Relaxed structures: Sn2S3Se

Sheets with different numbers of (100) layers were taken from layered Sn2S3Se, stacked as in the bulk. Indices refer to the conventional cell of the ordered crystal (Cm). On the hexagonal axes of the simpler crystal in which S and Se aren't told apart, (100) is of the type {0001}. Each sheet stands free in vacuum, and its atoms and in-plane lattice relaxed.

Sn2S3Se (Cm), relaxed in r2SCAN+D3(BJ):
{"group": "Cm", "cell": {"a": 13.665, "b": 3.704, "c": 6.403, "beta": 117.87}, "sites": [["S", "2a", 0.1175, 0, 0.7841], ["S", "2a", 0.3776, 0, 0.7121], ["S", "2a", 0.3777, 0.5, 0.2102], ["Se", "2a", 0.1311, 0.5, 0.2976], ["Sn", "2a", 0.4978, 0, 0.4993], ["Sn", "2a", 0.4983, 0.5, 0.9967]]}

Sn2S3Se (Cm), relaxed in r2SCAN+D3(BJ)-ATM:
{"group": "Cm", "cell": {"a": 13.755, "b": 3.707, "c": 6.409, "beta": 117.69}, "sites": [["S", "2a", 0.1165, 0, 0.7832], ["S", "2a", 0.3786, 0, 0.713], ["S", "2a", 0.3787, 0.5, 0.2113], ["Se", "2a", 0.1301, 0.5, 0.2965], ["Sn", "2a", 0.4979, 0, 0.4993], ["Sn", "2a", 0.4982, 0.5, 0.9967]]}

A sheet of Sn2S3Se (Cm), 1 layer, relaxed in r2SCAN+D3(BJ)-ATM:
6
Lattice="6.4004 0 0 0 3.7023 0 0 0 16.0991" pbc="T T F"
S 2.129 0 6.52
S 5.336 1.851 6.513
Sn 6.39 0 7.97
Sn 3.21 1.851 7.97
S 4.271 0 9.416
Se 1.065 1.851 9.584

A sheet of Sn2S3Se (Cm), 2 layers, relaxed in r2SCAN+D3(BJ):
12
Lattice="6.4007 0 0 0 3.7024 0 0 0 21.9728" pbc="T T F"
S 2.131 0 6.429
S 5.333 1.851 6.42
Sn 6.389 0 7.875
Sn 3.21 1.851 7.882
S 4.272 0 9.328
Se 1.064 1.851 9.487
S 2.155 0 12.482
S 5.339 1.851 12.483
Sn 0.023 0 13.93
Sn 3.205 1.851 13.941
S 1.082 1.851 15.378
Se 4.284 0 15.552

A sheet of Sn2S3Se (Cm), 2 layers, relaxed in r2SCAN+D3(BJ)-ATM:
12
Lattice="6.4043 0 0 0 3.7045 0 0 0 21.9728" pbc="T T F"
S 2.133 0 6.41
S 5.336 1.852 6.401
Sn 6.393 0 7.855
Sn 3.212 1.852 7.861
S 4.275 0 9.307
Se 1.065 1.852 9.467
S 2.156 0 12.502
S 5.342 1.852 12.504
Sn 0.023 0 13.951
Sn 3.207 1.852 13.96
S 1.082 1.852 15.398
Se 4.285 0 15.571

A sheet of Sn2S3Se (Cm), 3 layers, relaxed in r2SCAN+D3(BJ):
18
Lattice="6.4015 0 0 0 3.7028 0 0 0 27.8464" pbc="T T F"
S 2.13 0 6.342
S 5.332 1.851 6.333
Sn 6.389 0 7.788
Sn 3.209 1.851 7.794
S 4.271 0 9.24
Se 1.062 1.851 9.399
S 2.152 0 12.39
S 5.341 1.851 12.393
Sn 0.023 0 13.841
Sn 3.204 1.851 13.846
S 1.083 1.851 15.289
Se 4.283 0 15.453
S 2.154 0 18.445
S 5.372 1.851 18.444
Sn 0.02 0 19.902
Sn 3.239 1.851 19.891
S 4.298 0 21.34
Se 1.099 1.851 21.513

A sheet of Sn2S3Se (Cm), 3 layers, relaxed in PBE+D3(BJ):
18
Lattice="6.4175 0 0 0 3.7132 0 0 0 27.8464" pbc="T T F"
S 2.138 0 6.495
S 5.345 1.857 6.486
Sn 6.407 0 7.956
Sn 3.218 1.857 7.968
S 4.285 0 9.429
Se 1.065 1.857 9.59
S 2.159 0 12.374
S 5.352 1.857 12.375
Sn 0.023 0 13.84
Sn 3.213 1.857 13.847
S 1.084 1.857 15.306
Se 4.294 0 15.475
S 2.156 0 18.253
S 5.386 1.857 18.255
Sn 0.02 0 19.731
Sn 3.246 1.857 19.717
S 4.306 0 21.184
Se 1.102 1.857 21.363

A sheet of Sn2S3Se (Cm), 3 layers, relaxed in r2SCAN+D3(BJ)-ATM:
18
Lattice="6.407 0 0 0 3.7061 0 0 0 27.8464" pbc="T T F"
S 2.134 0 6.306
S 5.339 1.853 6.298
Sn 6.396 0 7.751
Sn 3.214 1.853 7.757
S 4.277 0 9.202
Se 1.066 1.853 9.362
S 2.154 0 12.39
S 5.346 1.853 12.393
Sn 0.023 0 13.842
Sn 3.207 1.853 13.846
S 1.084 1.853 15.289
Se 4.286 0 15.454
S 2.154 0 18.482
S 5.374 1.853 18.481
Sn 0.018 0 19.938
Sn 3.24 1.853 19.928
S 4.3 0 21.375
Se 1.098 1.853 21.548

A sheet of Sn2S3Se (Cm), 4 layers, relaxed in r2SCAN+D3(BJ):
24
Lattice="6.4016 0 0 0 3.703 0 0 0 33.7201" pbc="T T F"
S 5.332 1.851 6.246
S 2.13 0 6.255
Sn 6.389 0 7.7
Sn 3.209 1.851 7.707
S 4.272 0 9.153
Se 1.062 1.851 9.312
S 2.15 0 12.302
S 5.339 1.851 12.305
Sn 0.021 0 13.754
Sn 3.203 1.851 13.758
S 1.081 1.851 15.202
Se 4.281 0 15.366
S 2.156 0 18.355
S 5.369 1.851 18.353
Sn 0.019 0 19.808
Sn 3.24 1.851 19.803
S 4.299 0 21.252
Se 1.098 1.851 21.416
S 2.185 0 24.404
S 5.369 1.851 24.405
Sn 0.053 0 25.851
Sn 3.235 1.851 25.862
S 1.111 1.851 27.3
Se 4.314 0 27.473

A sheet of Sn2S3Se (Cm), 4 layers, relaxed in r2SCAN+D3(BJ)-ATM:
24
Lattice="6.4089 0 0 0 3.7072 0 0 0 33.7201" pbc="T T F"
S 2.135 0 6.22
S 5.341 1.854 6.212
Sn 6.398 0 7.665
Sn 3.215 1.854 7.671
S 4.278 0 9.115
Se 1.066 1.854 9.275
S 2.153 0 12.293
S 5.346 1.854 12.296
Sn 0.022 0 13.743
Sn 3.207 1.854 13.748
S 1.083 1.854 15.191
Se 4.286 0 15.355
S 2.157 0 18.365
S 5.374 1.854 18.363
Sn 0.018 0 19.818
Sn 3.243 1.854 19.813
S 4.303 0 21.26
Se 1.098 1.854 21.425
S 2.185 0 24.442
S 5.373 1.854 24.443
Sn 0.051 0 25.888
Sn 3.237 1.854 25.899
S 1.11 1.854 27.335
Se 4.316 0 27.508
